Relaxed structures: Y3Co2Zn

In Y3Co2Zn, every Co atom was replaced by Fe or Pt. Each began in the structure of Y3Co2Zn, and the atoms and the lattice relaxed within its symmetry.

Y3Co2Zn (P4/mmm), spin-polarized, relaxed in LDA (VASP) (doubtful):
{"group": "P4/mmm", "cell": {"a": 3.297, "c": 10.156}, "sites": [["Co", "2h", 0.5, 0.5, 0.1613], ["Y", "1a", 0, 0, 0], ["Y", "2g", 0, 0, 0.3143], ["Zn", "1d", 0.5, 0.5, 0.5]]}

Y3Co2Zn (P4/mmm), spin-polarized, relaxed in r2SCAN+rVV10 (our DFT code):
{"group": "P4/mmm", "cell": {"a": 3.415, "c": 10.473}, "sites": [["Co", "2h", 0.5, 0.5, 0.1655], ["Y", "1a", 0, 0, 0], ["Y", "2g", 0, 0, 0.3176], ["Zn", "1d", 0.5, 0.5, 0.5]]}

Y3Co2Zn (P4/mmm), spin-polarized, relaxed in HSE06 (our DFT code):
{"group": "P4/mmm", "cell": {"a": 3.477, "c": 10.677}, "sites": [["Co", "2h", 0.5, 0.5, 0.1665], ["Y", "1a", 0, 0, 0], ["Y", "2g", 0, 0, 0.3193], ["Zn", "1d", 0.5, 0.5, 0.5]]}

Y3Co2Zn (P4/mmm), spin-polarized, relaxed in HISS (our DFT code):
{"group": "P4/mmm", "cell": {"a": 3.502, "c": 10.649}, "sites": [["Co", "2h", 0.5, 0.5, 0.1665], ["Y", "1a", 0, 0, 0], ["Y", "2g", 0, 0, 0.322], ["Zn", "1d", 0.5, 0.5, 0.5]]}

Y3Fe2Zn (P4/mmm), spin-polarized, relaxed in HSE06 (our DFT code) (doubtful):
{"group": "P4/mmm", "cell": {"a": 3.617, "c": 10.56}, "sites": [["Fe", "2h", 0.5, 0.5, 0.1616], ["Y", "1a", 0, 0, 0], ["Y", "2g", 0, 0, 0.327], ["Zn", "1d", 0.5, 0.5, 0.5]]}

Y3Fe2Zn (P4/mmm), spin-polarized, relaxed in HISS (our DFT code) (doubtful):
{"group": "P4/mmm", "cell": {"a": 3.63, "c": 10.595}, "sites": [["Fe", "2h", 0.5, 0.5, 0.1636], ["Y", "1a", 0, 0, 0], ["Y", "2g", 0, 0, 0.3294], ["Zn", "1d", 0.5, 0.5, 0.5]]}

Y3Pt2Zn (P4/mmm), relaxed in PBEsol (our DFT code):
{"group": "P4/mmm", "cell": {"a": 3.507, "c": 10.204}, "sites": [["Pt", "2h", 0.5, 0.5, 0.1666], ["Y", "1a", 0, 0, 0], ["Y", "2g", 0, 0, 0.3268], ["Zn", "1d", 0.5, 0.5, 0.5]]}

Y3Pt2Zn (P4/mmm), relaxed in LDA (VASP):
{"group": "P4/mmm", "cell": {"a": 3.478, "c": 10.082}, "sites": [["Pt", "2h", 0.5, 0.5, 0.1669], ["Y", "1a", 0, 0, 0], ["Y", "2g", 0, 0, 0.3278], ["Zn", "1d", 0.5, 0.5, 0.5]]}

Y3Pt2Zn (P4/mmm), relaxed in r2SCAN-L (VASP):
{"group": "P4/mmm", "cell": {"a": 3.541, "c": 10.349}, "sites": [["Pt", "2h", 0.5, 0.5, 0.1675], ["Y", "1a", 0, 0, 0], ["Y", "2g", 0, 0, 0.3275], ["Zn", "1d", 0.5, 0.5, 0.5]]}

Y3Pt2Zn (P4/mmm), relaxed in r2SCAN+rVV10 (our DFT code):
{"group": "P4/mmm", "cell": {"a": 3.52, "c": 10.298}, "sites": [["Pt", "2h", 0.5, 0.5, 0.1665], ["Y", "1a", 0, 0, 0], ["Y", "2g", 0, 0, 0.3266], ["Zn", "1d", 0.5, 0.5, 0.5]]}

Y3Pt2Zn (P4/mmm), relaxed in HSE06 (our DFT code):
{"group": "P4/mmm", "cell": {"a": 3.538, "c": 10.352}, "sites": [["Pt", "2h", 0.5, 0.5, 0.1648], ["Y", "1a", 0, 0, 0], ["Y", "2g", 0, 0, 0.3264], ["Zn", "1d", 0.5, 0.5, 0.5]]}

Y3Pt2Zn (P4/mmm), relaxed in HISS (our DFT code):
{"group": "P4/mmm", "cell": {"a": 3.536, "c": 10.353}, "sites": [["Pt", "2h", 0.5, 0.5, 0.1642], ["Y", "1a", 0, 0, 0], ["Y", "2g", 0, 0, 0.3262], ["Zn", "1d", 0.5, 0.5, 0.5]]}

Y3Pt2Zn (P4/mmm), held on the lattice of Y3Co2Zn, relaxed in r2SCAN (our DFT code):
{"group": "P4/mmm", "cell": {"a": 3.426, "c": 10.565}, "sites": [["Pt", "2h", 0.5, 0.5, 0.1677], ["Y", "1a", 0, 0, 0], ["Y", "2g", 0, 0, 0.3274], ["Zn", "1d", 0.5, 0.5, 0.5]]}

Y3Pt2Zn (P4/mmm), held on the lattice of Y3Co2Zn, relaxed in PBEsol (our DFT code):
{"group": "P4/mmm", "cell": {"a": 3.341, "c": 10.316}, "sites": [["Pt", "2h", 0.5, 0.5, 0.1679], ["Y", "1a", 0, 0, 0], ["Y", "2g", 0, 0, 0.3301], ["Zn", "1d", 0.5, 0.5, 0.5]]}

Y3Pt2Zn (P4/mmm), held on the lattice of Y3Co2Zn, relaxed in HSE06 (our DFT code):
{"group": "P4/mmm", "cell": {"a": 3.476, "c": 10.68}, "sites": [["Pt", "2h", 0.5, 0.5, 0.1663], ["Y", "1a", 0, 0, 0], ["Y", "2g", 0, 0, 0.3226], ["Zn", "1d", 0.5, 0.5, 0.5]]}

Y3Pt2Zn (P4/mmm), held on the lattice of Y3Co2Zn, relaxed in HISS (our DFT code):
{"group": "P4/mmm", "cell": {"a": 3.502, "c": 10.649}, "sites": [["Pt", "2h", 0.5, 0.5, 0.1649], ["Y", "1a", 0, 0, 0], ["Y", "2g", 0, 0, 0.3226], ["Zn", "1d", 0.5, 0.5, 0.5]]}
